Relaxed structures: La3YSb4

In La3YSb4, every Sb atom was replaced by As or Bi. Each began in the structure of La3YSb4, and the atoms and the lattice relaxed within its symmetry.

La3YSb4 (Cmmm), relaxed in vdW-DF2 (VASP):
{"group": "Cmmm", "cell": {"a": 9.388, "b": 13.276, "c": 4.698}, "sites": [["La", "2a", 0, 0, 0], ["La", "4f", 0.25, 0.25, 0.5], ["Sb", "4h", 0.2412, 0.5, 0.5], ["Sb", "4i", 0, 0.2545, 0], ["Y", "2b", 0, 0.5, 0]]}

La3YAs4 (Cmmm), relaxed in PBEsol (our DFT code):
{"group": "Cmmm", "cell": {"a": 8.517, "b": 12.04, "c": 4.261}, "sites": [["As", "4h", 0.2414, 0.5, 0.5], ["As", "4i", 0, 0.2545, 0], ["La", "2a", 0, 0, 0], ["La", "4f", 0.25, 0.25, 0.5], ["Y", "2b", 0, 0.5, 0]]}

La3YAs4 (Cmmm), relaxed in vdW-DF2 (VASP):
{"group": "Cmmm", "cell": {"a": 8.85, "b": 12.511, "c": 4.427}, "sites": [["As", "4h", 0.2411, 0.5, 0.5], ["As", "4i", 0, 0.2545, 0], ["La", "2a", 0, 0, 0], ["La", "4f", 0.25, 0.25, 0.5], ["Y", "2b", 0, 0.5, 0]]}

La3YAs4 (Cmmm), relaxed in HSE06 (our DFT code):
{"group": "Cmmm", "cell": {"a": 8.616, "b": 12.185, "c": 4.312}, "sites": [["As", "4h", 0.2415, 0.5, 0.5], ["As", "4i", 0, 0.2543, 0], ["La", "2a", 0, 0, 0], ["La", "4f", 0.25, 0.25, 0.5], ["Y", "2b", 0, 0.5, 0]]}

La3YBi4 (Cmmm), relaxed in vdW-DF2 (VASP):
{"group": "Cmmm", "cell": {"a": 9.558, "b": 13.52, "c": 4.784}, "sites": [["Bi", "4h", 0.2414, 0.5, 0.5], ["Bi", "4i", 0, 0.2542, 0], ["La", "2a", 0, 0, 0], ["La", "4f", 0.25, 0.25, 0.5], ["Y", "2b", 0, 0.5, 0]]}

La3YBi4 (Cmmm), relaxed in HSE06 (our DFT code):
{"group": "Cmmm", "cell": {"a": 9.265, "b": 13.106, "c": 4.637}, "sites": [["Bi", "4h", 0.2416, 0.5, 0.5], ["Bi", "4i", 0, 0.2542, 0], ["La", "2a", 0, 0, 0], ["La", "4f", 0.25, 0.25, 0.5], ["Y", "2b", 0, 0.5, 0]]}

La3YAs4 (Cmmm), held on the lattice of La3YSb4, relaxed in r2SCAN (our DFT code):
{"group": "Cmmm", "cell": {"a": 9.157, "b": 12.952, "c": 4.584}, "sites": [["As", "4h", 0.2425, 0.5, 0.5], ["As", "4i", 0, 0.2538, 0], ["La", "2a", 0, 0, 0], ["La", "4f", 0.25, 0.25, 0.5], ["Y", "2b", 0, 0.5, 0]]}

La3YAs4 (Cmmm), held on the lattice of La3YSb4, relaxed in PBEsol (our DFT code):
{"group": "Cmmm", "cell": {"a": 9.006, "b": 12.739, "c": 4.509}, "sites": [["As", "4h", 0.2426, 0.5, 0.5], ["As", "4i", 0, 0.2537, 0], ["La", "2a", 0, 0, 0], ["La", "4f", 0.25, 0.25, 0.5], ["Y", "2b", 0, 0.5, 0]]}

La3YAs4 (Cmmm), held on the lattice of La3YSb4, relaxed in vdW-DF2 (VASP):
{"group": "Cmmm", "cell": {"a": 9.389, "b": 13.277, "c": 4.698}, "sites": [["As", "4h", 0.2422, 0.5, 0.5], ["As", "4i", 0, 0.2538, 0], ["La", "2a", 0, 0, 0], ["La", "4f", 0.25, 0.25, 0.5], ["Y", "2b", 0, 0.5, 0]]}

La3YAs4 (Cmmm), held on the lattice of La3YSb4, relaxed in HSE06 (our DFT code):
{"group": "Cmmm", "cell": {"a": 9.12, "b": 12.899, "c": 4.564}, "sites": [["As", "4h", 0.2425, 0.5, 0.5], ["As", "4i", 0, 0.2536, 0], ["La", "2a", 0, 0, 0], ["La", "4f", 0.25, 0.25, 0.5], ["Y", "2b", 0, 0.5, 0]]}
